Relaxed structures: Sn3SeTe2

A uniaxial stress strained Sn3SeTe2 along [010]. Positive strain is tensile. Indices refer to the conventional cell of the ordered crystal (C2/m). On the cubic axes of the simpler crystal in which Se and Te aren't told apart, [010] is of the type <110>. The atoms and the rest of the lattice relaxed, so that the only stress is the imposed one.

Sn3SeTe2 (C2/m), -1.6% uniaxial strain along [010], relaxed in r2SCAN (VASP):
{"group": "C2/m", "cell": {"a": 7.685, "b": 13.077, "c": 7.68, "beta": 109.09}, "sites": [["Se", "4h", 0, 0.1679, 0.5], ["Sn", "4i", 0.2359, 0, 0.7382], ["Sn", "8j", 0.2488, 0.1718, 0.2605], ["Te", "2a", 0, 0, 0], ["Te", "2d", 0, 0.5, 0.5], ["Te", "4g", 0, 0.3381, 0]]}

Sn3SeTe2 (C2/m), -1.6% uniaxial strain along [010], relaxed in PBEsol (VASP):
{"group": "C2/m", "cell": {"a": 7.594, "b": 12.916, "c": 7.582, "beta": 109.05}, "sites": [["Se", "4h", 0, 0.1678, 0.5], ["Sn", "4i", 0.2341, 0, 0.7358], ["Sn", "8j", 0.2483, 0.1721, 0.2601], ["Te", "2a", 0, 0, 0], ["Te", "2d", 0, 0.5, 0.5], ["Te", "4g", 0, 0.3389, 0]]}

Sn3SeTe2 (C2/m), -0.8% uniaxial strain along [010], relaxed in r2SCAN (VASP):
{"group": "C2/m", "cell": {"a": 7.668, "b": 13.184, "c": 7.671, "beta": 109.33}, "sites": [["Se", "4h", 0, 0.1683, 0.5], ["Sn", "4i", 0.2362, 0, 0.7387], ["Sn", "8j", 0.2488, 0.1718, 0.2608], ["Te", "2a", 0, 0, 0], ["Te", "2d", 0, 0.5, 0.5], ["Te", "4g", 0, 0.3381, 0]]}

Sn3SeTe2 (C2/m), -0.8% uniaxial strain along [010], relaxed in PBEsol (VASP):
{"group": "C2/m", "cell": {"a": 7.575, "b": 13.021, "c": 7.575, "beta": 109.31}, "sites": [["Se", "4h", 0, 0.168, 0.5], ["Sn", "4i", 0.2345, 0, 0.7363], ["Sn", "8j", 0.2483, 0.172, 0.2605], ["Te", "2a", 0, 0, 0], ["Te", "2d", 0, 0.5, 0.5], ["Te", "4g", 0, 0.3389, 0]]}

Sn3SeTe2 (C2/m), +0.8% uniaxial strain along [010], relaxed in r2SCAN (VASP):
{"group": "C2/m", "cell": {"a": 7.643, "b": 13.396, "c": 7.644, "beta": 109.81}, "sites": [["Se", "4h", 0, 0.1695, 0.5], ["Sn", "4i", 0.2373, 0, 0.7403], ["Sn", "8j", 0.2487, 0.1717, 0.2617], ["Te", "2a", 0, 0, 0], ["Te", "2d", 0, 0.5, 0.5], ["Te", "4g", 0, 0.3385, 0]]}

Sn3SeTe2 (C2/m), +0.8% uniaxial strain along [010], relaxed in PBEsol (VASP):
{"group": "C2/m", "cell": {"a": 7.547, "b": 13.231, "c": 7.549, "beta": 109.84}, "sites": [["Se", "4h", 0, 0.1687, 0.5], ["Sn", "4i", 0.2347, 0, 0.7367], ["Sn", "8j", 0.2483, 0.1719, 0.261], ["Te", "2a", 0, 0, 0], ["Te", "2d", 0, 0.5, 0.5], ["Te", "4g", 0, 0.339, 0]]}

Sn3SeTe2 (C2/m), +1.6% uniaxial strain along [010], relaxed in r2SCAN (VASP):
{"group": "C2/m", "cell": {"a": 7.629, "b": 13.502, "c": 7.634, "beta": 110.04}, "sites": [["Se", "4h", 0, 0.1708, 0.5], ["Sn", "4i", 0.238, 0, 0.7416], ["Sn", "8j", 0.2487, 0.1717, 0.2626], ["Te", "2a", 0, 0, 0], ["Te", "2d", 0, 0.5, 0.5], ["Te", "4g", 0, 0.3389, 0]]}

Sn3SeTe2 (C2/m), +1.6% uniaxial strain along [010], relaxed in PBEsol (VASP):
{"group": "C2/m", "cell": {"a": 7.532, "b": 13.336, "c": 7.537, "beta": 110.11}, "sites": [["Se", "4h", 0, 0.1691, 0.5], ["Sn", "4i", 0.2348, 0, 0.7369], ["Sn", "8j", 0.2483, 0.1719, 0.2612], ["Te", "2a", 0, 0, 0], ["Te", "2d", 0, 0.5, 0.5], ["Te", "4g", 0, 0.3392, 0]]}

Sn3SeTe2 (C2/m), +1.6% uniaxial strain along [010], other dimensions held, relaxed in r2SCAN (VASP):
{"group": "C2/m", "cell": {"a": 7.658, "b": 13.502, "c": 7.656, "beta": 109.57}, "sites": [["Se", "4h", 0, 0.1708, 0.5], ["Sn", "4i", 0.2388, 0, 0.7426], ["Sn", "8j", 0.2487, 0.1717, 0.2629], ["Te", "2a", 0, 0, 0], ["Te", "2d", 0, 0.5, 0.5], ["Te", "4g", 0, 0.3387, 0]]}

Sn3SeTe2 (C2/m), +1.6% uniaxial strain along [010], other dimensions held, relaxed in PBEsol (VASP):
{"group": "C2/m", "cell": {"a": 7.562, "b": 13.336, "c": 7.562, "beta": 109.58}, "sites": [["Se", "4h", 0, 0.1688, 0.5], ["Sn", "4i", 0.2353, 0, 0.7373], ["Sn", "8j", 0.2482, 0.1719, 0.2613], ["Te", "2a", 0, 0, 0], ["Te", "2d", 0, 0.5, 0.5], ["Te", "4g", 0, 0.3389, 0]]}
